Relaxed structures: Ge9Si

Biaxial strain was applied to Ge9Si in the (10-10) plane. Positive strain is tensile. Indices refer to the conventional cell of the ordered crystal (R3m). On the cubic axes of the simpler crystal in which Si and Ge aren't told apart, (10-10) is of the type {211}. The atoms and the rest of the lattice relaxed, so that the only stress is the imposed one.

Ge9Si (R3m), relaxed in PBE (VASP):
{"group": "R3m", "cell": {"a": 4.049, "c": 49.528}, "sites": [["Ge", "3a", 0, 0, 0.05], ["Ge", "3a", 0, 0, 0.249], ["Ge", "3a", 0, 0, 0.4002], ["Ge", "3a", 0, 0, 0.4505], ["Ge", "3a", 0, 0, 0.5993], ["Ge", "3a", 0, 0, 0.6495], ["Ge", "3a", 0, 0, 0.8007], ["Ge", "3a", 0, 0, 0.8511], ["Ge", "3a", 0, 0, 0.9997], ["Si", "3a", 0, 0, 0.2]]}

Ge9Si (R3m), -1.5% biaxial strain in the (10-10) plane, relaxed in PBE (VASP):
{"group": "Cm", "cell": {"a": 7.061, "b": 3.988, "c": 16.444, "beta": 98.54}, "sites": [["Ge", "2a", 0.001, 0, 0.0012], ["Ge", "2a", 0.0487, 0.5, 0.6482], ["Ge", "2a", 0.1003, 0.5, 0.7996], ["Ge", "2a", 0.1483, 0, 0.4464], ["Ge", "2a", 0.2002, 0, 0.5982], ["Ge", "2a", 0.2504, 0.5, 0.2527], ["Ge", "2a", 0.3495, 0, 0.0512], ["Ge", "2a", 0.4018, 0, 0.2025], ["Ge", "2a", 0.4488, 0.5, 0.8497], ["Si", "2a", 0.3009, 0.5, 0.4003]]}

Ge9Si (R3m), +1.5% biaxial strain in the (10-10) plane, relaxed in PBE (VASP):
{"group": "Cm", "cell": {"a": 6.964, "b": 4.109, "c": 16.907, "beta": 97.64}, "sites": [["Ge", "2a", 0.001, 0, 0.9994], ["Ge", "2a", 0.0488, 0, 0.1498], ["Ge", "2a", 0.1002, 0.5, 0.7979], ["Ge", "2a", 0.1489, 0.5, 0.9482], ["Ge", "2a", 0.248, 0, 0.7466], ["Ge", "2a", 0.3017, 0.5, 0.4023], ["Ge", "2a", 0.3502, 0.5, 0.5531], ["Ge", "2a", 0.401, 0, 0.201], ["Ge", "2a", 0.4496, 0, 0.3513], ["Si", "2a", 0.2007, 0, 0.6004]]}

Ge9Si (R3m), +3% biaxial strain in the (10-10) plane, relaxed in PBE (VASP):
{"group": "Cm", "cell": {"a": 6.918, "b": 4.17, "c": 17.142, "beta": 97.28}, "sites": [["Ge", "2a", 0.0021, 0, 0.9996], ["Ge", "2a", 0.0474, 0, 0.1496], ["Ge", "2a", 0.1013, 0.5, 0.798], ["Ge", "2a", 0.1479, 0.5, 0.9479], ["Ge", "2a", 0.2472, 0, 0.7463], ["Ge", "2a", 0.3027, 0.5, 0.4026], ["Ge", "2a", 0.3496, 0.5, 0.553], ["Ge", "2a", 0.4017, 0, 0.2012], ["Ge", "2a", 0.4486, 0, 0.3511], ["Si", "2a", 0.2016, 0, 0.6006]]}

Ge9Si (R3m), +3% biaxial strain in the (10-10) plane, other dimensions held, relaxed in PBE (VASP):
{"group": "Cm", "cell": {"a": 7.012, "b": 4.17, "c": 17.165, "beta": 97.83}, "sites": [["Ge", "2a", 0.0015, 0, 0.9994], ["Ge", "2a", 0.048, 0, 0.1497], ["Ge", "2a", 0.1007, 0.5, 0.7979], ["Ge", "2a", 0.148, 0.5, 0.9481], ["Ge", "2a", 0.2474, 0, 0.7465], ["Ge", "2a", 0.3026, 0.5, 0.4024], ["Ge", "2a", 0.3499, 0.5, 0.5531], ["Ge", "2a", 0.4015, 0, 0.2011], ["Ge", "2a", 0.4493, 0, 0.3513], ["Si", "2a", 0.2012, 0, 0.6005]]}
